Relaxed structures: YNi2In

Films of YNi2In with (11-20) faces were cut to different thicknesses. Each has the bulk's composition, and bare surfaces. Indices refer to the conventional cell of the ordered crystal (R-3m). The in-plane lattice was held at the bulk's, and all atoms relaxed.

YNi2In (R-3m), relaxed in PBEsol (VASP):
{"group": "R-3m", "cell": {"a": 4.386, "c": 12.404}, "sites": [["In", "3b", 0, 0, 0.5], ["Ni", "6c", 0, 0, 0.2155], ["Y", "3a", 0, 0, 0]]}

The (11-20) surface of YNi2In (R-3m), 4.4 Å film, relaxed in r2SCAN (VASP):
8
Lattice="6.6428 -0.1047 0 -0.7424 4.9236 0 0 0 15.1929" pbc="T T F"
Y 2.95 2.409 6.229
Ni 1.214 0.161 6.768
In -0.371 2.462 6.792
Ni 4.687 4.658 6.768
In 3.321 -0.052 8.4
Ni 1.736 2.249 8.425
Ni 4.164 2.57 8.425
Y 0 0 8.964

The (11-20) surface of YNi2In (R-3m), 4.4 Å film, relaxed in PBEsol (VASP):
8
Lattice="6.5379 0.0012 0 -0.654 4.8041 0 0 0 15.1929" pbc="T T F"
Y 2.942 2.403 6.246
In -0.327 2.402 6.74
Ni 1.225 0.145 6.762
Ni 4.658 4.661 6.762
Ni 1.716 2.258 8.431
Ni 4.167 2.547 8.431
In 3.269 0.001 8.453
Y 0 0 8.947

The (11-20) surface of YNi2In (R-3m), 6.6 Å film, relaxed in r2SCAN (VASP):
12
Lattice="6.6428 -0.1047 0 -0.7424 4.9236 0 0 0 17.3859" pbc="T T F"
In -0.371 2.462 6.425
Ni 4.659 0.35 6.623
Y 2.95 2.409 6.565
Ni 1.242 4.469 6.623
In 3.321 -0.052 8.693
Y 0 0 8.693
Ni 4.886 2.078 8.693
Ni 1.014 2.741 8.693
Ni 4.659 0.35 10.763
Y 2.95 2.409 10.821
Ni 1.242 4.469 10.763
In -0.371 2.462 10.961

The (11-20) surface of YNi2In (R-3m), 6.6 Å film, relaxed in PBEsol (VASP):
12
Lattice="6.5379 0.0012 0 -0.654 4.8041 0 0 0 17.3859" pbc="T T F"
In -0.327 2.402 6.468
Y 2.942 2.403 6.492
Ni 4.7 0.326 6.656
Ni 1.184 4.479 6.656
Y 0 0 8.693
In 3.269 0.001 8.693
Ni 4.723 2.187 8.693
Ni 1.161 2.618 8.693
Ni 4.7 0.326 10.73
Ni 1.184 4.479 10.73
In -0.327 2.402 10.918
Y 2.942 2.403 10.894

The (11-20) surface of YNi2In (R-3m), 8.8 Å film, relaxed in r2SCAN (VASP):
16
Lattice="6.6428 -0.1047 0 -0.7424 4.9236 0 0 0 19.5788" pbc="T T F"
In -0.371 2.462 6.341
Y 2.95 2.409 6.57
Ni 4.626 0.348 6.654
Ni 1.274 4.47 6.654
Y 0 0 8.621
Ni 4.908 2.04 8.61
Ni 0.993 2.779 8.61
In 3.321 -0.052 8.797
In -0.371 2.462 10.781
Ni 4.685 0.265 10.969
Y 2.95 2.409 10.957
Ni 1.215 4.554 10.969
Ni 4.967 1.956 12.925
Ni 0.933 2.863 12.925
Y 0 0 13.008
In 3.321 -0.052 13.238

The (11-20) surface of YNi2In (R-3m), 8.8 Å film, relaxed in PBEsol (VASP):
16
Lattice="6.5379 0.0012 0 -0.654 4.8041 0 0 0 19.5788" pbc="T T F"
In -0.327 2.402 6.376
Y 2.942 2.403 6.54
Ni 4.7 0.314 6.68
Ni 1.184 4.491 6.68
Ni 4.805 2.131 8.621
Ni 1.079 2.674 8.621
Y 0 0 8.677
In 3.269 0.001 8.764
In -0.327 2.402 10.815
Y 2.942 2.403 10.901
Ni 4.675 0.273 10.957
Ni 1.209 4.532 10.957
Ni 4.78 2.09 12.899
Ni 1.104 2.715 12.899
Y 0 0 13.039
In 3.269 0.001 13.203
